Relaxed structures: Ti6AgAu

One point defect at a time was put into Ti6AgAu: Ti vacancy; Ag-on-Ti antisite; Ag vacancy. The perfect cell has 32 atoms. Its lattice was held, and the atoms relaxed.

Ti6AgAu (Fm-3m), spin-polarized, relaxed in PBE:
{"group": "Fm-3m", "cell": {"a": 8.169}, "sites": [["Ag", "4b", 0, 0, 0.5], ["Au", "4a", 0, 0, 0], ["Ti", "24d", 0, 0.25, 0.25]]}

A neutral Ti vacancy in Ti6AgAu (Fm-3m), 32-atom cell, spin-polarized, relaxed in PBE:
{"group": "Cmmm", "cell": {"a": 11.553, "b": 11.553, "c": 8.169}, "sites": [["Ag", "4h", 0.2479, 0, 0.5], ["Ag", "4i", 0, 0.2516, 0], ["Au", "4g", 0.2466, 0.5, 0], ["Au", "4j", 0, 0.2453, 0.5], ["Ti", "2b", 0, 0.5, 0], ["Ti", "2c", 0, 0.5, 0.5], ["Ti", "2d", 0, 0, 0.5], ["Ti", "4e", 0.25, 0.25, 0], ["Ti", "4f", 0.25, 0.25, 0.5], ["Ti", "16r", 0.1234, 0.1215, 0.2394], ["Ti", "16r", 0.1256, 0.3724, 0.2538]]}

A neutral Ag-on-Ti antisite in Ti6AgAu (Fm-3m), 32-atom cell, spin-polarized, relaxed in PBE:
{"group": "Cmmm", "cell": {"a": 11.553, "b": 11.553, "c": 8.169}, "sites": [["Ag", "2a", 0, 0, 0], ["Ag", "4h", 0.2498, 0, 0.5], ["Ag", "4i", 0, 0.2498, 0], ["Au", "4g", 0.2496, 0.5, 0], ["Au", "4j", 0, 0.2497, 0.5], ["Ti", "2b", 0, 0.5, 0], ["Ti", "2c", 0, 0.5, 0.5], ["Ti", "2d", 0, 0, 0.5], ["Ti", "4e", 0.25, 0.25, 0], ["Ti", "4f", 0.25, 0.25, 0.5], ["Ti", "16r", 0.1251, 0.1246, 0.2496], ["Ti", "16r", 0.1253, 0.3745, 0.251]]}

A neutral Ag vacancy in Ti6AgAu (Fm-3m), 32-atom cell, relaxed in PBE:
{"group": "Pm-3m", "cell": {"a": 8.169}, "sites": [["Ag", "3c", 0, 0.5, 0.5], ["Au", "1b", 0.5, 0.5, 0.5], ["Au", "3d", 0, 0, 0.5], ["Ti", "12i", 0, 0.2461, 0.2461], ["Ti", "12j", 0.2495, 0.2495, 0.5]]}
